Relaxed structures: BiO2

In BiO2, every Bi atom was replaced by As, Zr, Sb or Hf. Each began in the structure of BiO2, and the atoms and the lattice relaxed within its symmetry.

AsO2 (P42/mnm), unstable to distortion according to a learned potential, relaxed in r2SCAN (VASP):
{"group": "P4_2/mnm", "cell": {"a": 4.613, "c": 3.066}, "sites": [["As", "2b", 0, 0, 0.5], ["O", "4f", 0.1965, 0.1965, 0]]}

AsO2 (P42/mnm), unstable to distortion according to a learned potential, relaxed in PBEsol (GPAW):
{"group": "P4_2/mnm", "cell": {"a": 4.629, "c": 3.071}, "sites": [["As", "2b", 0, 0, 0.5], ["O", "4f", 0.1962, 0.1962, 0]]}

SbO2 (P42/mnm), unstable to distortion according to a learned potential, relaxed in r2SCAN (VASP):
{"group": "P4_2/mnm", "cell": {"a": 4.917, "c": 3.347}, "sites": [["O", "4f", 0.1943, 0.1943, 0], ["Sb", "2b", 0, 0, 0.5]]}

SbO2 (P42/mnm), held on the lattice of BiO2, relaxed in r2SCAN (VASP):
{"group": "P4_2/mnm", "cell": {"a": 5.112, "c": 3.538}, "sites": [["O", "4f", 0.1885, 0.1885, 0], ["Sb", "2b", 0, 0, 0.5]]}

SbO2 (P42/mnm), held on the lattice of BiO2, relaxed in PBEsol (GPAW):
{"group": "P4_2/mnm", "cell": {"a": 5.103, "c": 3.523}, "sites": [["O", "4f", 0.1892, 0.1892, 0], ["Sb", "2b", 0, 0, 0.5]]}
